Relaxed structures: Hf6In5Sb

In Hf6In5Sb, one In atom in 15 (site 2 of 3) was replaced by Zn, Cd or Tl. All runs used one cell of 36 atoms, in which the atoms and the lattice relaxed.

Hf6In5Sb (Cmmm), relaxed in PBEsol:
{"group": "Cmmm", "cell": {"a": 4.381, "b": 13.231, "c": 8.666}, "sites": [["Hf", "4k", 0, 0, 0.2573], ["Hf", "8n", 0, 0.334, 0.2491], ["In", "2b", 0, 0.5, 0], ["In", "4i", 0, 0.1655, 0], ["In", "4j", 0, 0.1734, 0.5], ["Sb", "2c", 0, 0.5, 0.5]]}

Zn substituting for In (site 2 of 3) in Hf6In5Sb (Cmmm), 1 in 15, relaxed in r2SCAN:
{"group": "Amm2", "cell": {"a": 8.741, "b": 13.135, "c": 13.336}, "sites": [["Hf", "4c", 0.2422, 0, 0.0013], ["Hf", "4c", 0.2497, 0, 0.3321], ["Hf", "4c", 0.251, 0, 0.6674], ["Hf", "8f", 0.2417, 0.1643, 0.1672], ["Hf", "8f", 0.2492, 0.1671, 0.4992], ["Hf", "8f", 0.2579, 0.1669, 0.8332], ["In", "2a", 0, 0, 0.5003], ["In", "2a", 0, 0, 0.8324], ["In", "2b", 0.5, 0, 0.16], ["In", "2b", 0.5, 0, 0.5055], ["In", "4d", 0, 0.1653, 0.3322], ["In", "4d", 0, 0.1658, 0.9997], ["In", "4d", 0, 0.1658, 0.6679], ["In", "4e", 0.5, 0.1655, 0.0082], ["In", "4e", 0.5, 0.1686, 0.6596], ["Sb", "2b", 0.5, 0, 0.835], ["Sb", "4e", 0.5, 0.1649, 0.332], ["Zn", "2a", 0, 0, 0.1675]]}

Zn substituting for In (site 2 of 3) in Hf6In5Sb (Cmmm), 1 in 15, relaxed in PBEsol:
{"group": "Amm2", "cell": {"a": 8.643, "b": 13.048, "c": 13.245}, "sites": [["Hf", "4c", 0.2419, 0, 0.0014], ["Hf", "4c", 0.2502, 0, 0.332], ["Hf", "4c", 0.2506, 0, 0.6674], ["Hf", "8f", 0.2413, 0.1641, 0.167], ["Hf", "8f", 0.2488, 0.167, 0.4994], ["Hf", "8f", 0.258, 0.1671, 0.8332], ["In", "2a", 0, 0, 0.5002], ["In", "2a", 0, 0, 0.8323], ["In", "2b", 0.5, 0, 0.16], ["In", "2b", 0.5, 0, 0.5054], ["In", "4d", 0, 0.1652, 0.3323], ["In", "4d", 0, 0.1658, 0.6681], ["In", "4d", 0, 0.1658, 0.9994], ["In", "4e", 0.5, 0.1655, 0.008], ["In", "4e", 0.5, 0.1687, 0.6599], ["Sb", "2b", 0.5, 0, 0.8351], ["Sb", "4e", 0.5, 0.1649, 0.332], ["Zn", "2a", 0, 0, 0.1677]]}

Cd substituting for In (site 2 of 3) in Hf6In5Sb (Cmmm), 1 in 15, relaxed in r2SCAN:
{"group": "Amm2", "cell": {"a": 8.756, "b": 13.21, "c": 13.329}, "sites": [["Cd", "2a", 0, 0, 0.1672], ["Hf", "4c", 0.2501, 0, 0.9986], ["Hf", "4c", 0.2507, 0, 0.668], ["Hf", "4c", 0.2561, 0, 0.3334], ["Hf", "8f", 0.2489, 0.1664, 0.4994], ["Hf", "8f", 0.2499, 0.1667, 0.1672], ["Hf", "8f", 0.2557, 0.1673, 0.8333], ["In", "2a", 0, 0, 0.4999], ["In", "2a", 0, 0, 0.8331], ["In", "2b", 0.5, 0, 0.1597], ["In", "2b", 0.5, 0, 0.5066], ["In", "4d", 0, 0.165, 0.332], ["In", "4d", 0, 0.1653, 0.0006], ["In", "4d", 0, 0.1665, 0.6677], ["In", "4e", 0.5, 0.1668, 0.66], ["In", "4e", 0.5, 0.1671, 0.0065], ["Sb", "2b", 0.5, 0, 0.8339], ["Sb", "4e", 0.5, 0.1664, 0.3332]]}

Cd substituting for In (site 2 of 3) in Hf6In5Sb (Cmmm), 1 in 15, relaxed in PBEsol:
{"group": "Amm2", "cell": {"a": 8.658, "b": 13.125, "c": 13.237}, "sites": [["Cd", "2a", 0, 0, 0.1675], ["Hf", "4c", 0.2495, 0, 0.9989], ["Hf", "4c", 0.2503, 0, 0.6678], ["Hf", "4c", 0.2567, 0, 0.3333], ["Hf", "8f", 0.2481, 0.1665, 0.4995], ["Hf", "8f", 0.2493, 0.1666, 0.1671], ["Hf", "8f", 0.2561, 0.1672, 0.8334], ["In", "2a", 0, 0, 0.4996], ["In", "2a", 0, 0, 0.8331], ["In", "2b", 0.5, 0, 0.1598], ["In", "2b", 0.5, 0, 0.5065], ["In", "4d", 0, 0.165, 0.3319], ["In", "4d", 0, 0.1653, 0.0003], ["In", "4d", 0, 0.1665, 0.668], ["In", "4e", 0.5, 0.1669, 0.66], ["In", "4e", 0.5, 0.1671, 0.0064], ["Sb", "2b", 0.5, 0, 0.8339], ["Sb", "4e", 0.5, 0.1665, 0.3333]]}

Tl substituting for In (site 2 of 3) in Hf6In5Sb (Cmmm), 1 in 15, relaxed in r2SCAN:
{"group": "Amm2", "cell": {"a": 8.757, "b": 13.254, "c": 13.33}, "sites": [["Hf", "4c", 0.25, 0, 0.6675], ["Hf", "4c", 0.251, 0, 0.9987], ["Hf", "4c", 0.2571, 0, 0.3336], ["Hf", "8f", 0.2505, 0.1665, 0.4992], ["Hf", "8f", 0.251, 0.1671, 0.1675], ["Hf", "8f", 0.2565, 0.1666, 0.8333], ["In", "2a", 0, 0, 0.4993], ["In", "2a", 0, 0, 0.8333], ["In", "2b", 0.5, 0, 0.16], ["In", "2b", 0.5, 0, 0.5068], ["In", "4d", 0, 0.1667, 0.6673], ["In", "4d", 0, 0.1675, 0.9984], ["In", "4d", 0, 0.1677, 0.3343], ["In", "4e", 0.5, 0.1664, 0.6601], ["In", "4e", 0.5, 0.1668, 0.0065], ["Sb", "2b", 0.5, 0, 0.8332], ["Sb", "4e", 0.5, 0.1668, 0.3334], ["Tl", "2a", 0, 0, 0.1675]]}

Tl substituting for In (site 2 of 3) in Hf6In5Sb (Cmmm), 1 in 15, relaxed in PBEsol:
{"group": "Amm2", "cell": {"a": 8.656, "b": 13.158, "c": 13.253}, "sites": [["Hf", "4c", 0.2492, 0, 0.6674], ["Hf", "4c", 0.2501, 0, 0.9987], ["Hf", "4c", 0.2584, 0, 0.3337], ["Hf", "8f", 0.2494, 0.1665, 0.4994], ["Hf", "8f", 0.2503, 0.1671, 0.1674], ["Hf", "8f", 0.2579, 0.1666, 0.8333], ["In", "2a", 0, 0, 0.4988], ["In", "2a", 0, 0, 0.8333], ["In", "2b", 0.5, 0, 0.1597], ["In", "2b", 0.5, 0, 0.5071], ["In", "4d", 0, 0.1667, 0.6678], ["In", "4d", 0, 0.1674, 0.998], ["In", "4d", 0, 0.1676, 0.3342], ["In", "4e", 0.5, 0.1664, 0.6599], ["In", "4e", 0.5, 0.1668, 0.0067], ["Sb", "2b", 0.5, 0, 0.8332], ["Sb", "4e", 0.5, 0.1667, 0.3334], ["Tl", "2a", 0, 0, 0.1679]]}
